Relaxed structures: FeMn2CSn

In FeMn2CSn, every Mn atom was replaced by Ti, Cr, Co or Re. Each began in the structure of FeMn2CSn, and the atoms and the lattice relaxed within its symmetry.

FeTi2CSn (P4/mmm), held on the lattice of FeMn2CSn, spin-polarized, relaxed in PBE (VASP):
{"group": "P4/mmm", "cell": {"a": 3.876, "c": 3.896}, "sites": [["C", "1d", 0.5, 0.5, 0.5], ["Fe", "1c", 0.5, 0.5, 0], ["Sn", "1a", 0, 0, 0], ["Ti", "2e", 0, 0.5, 0.5]]}
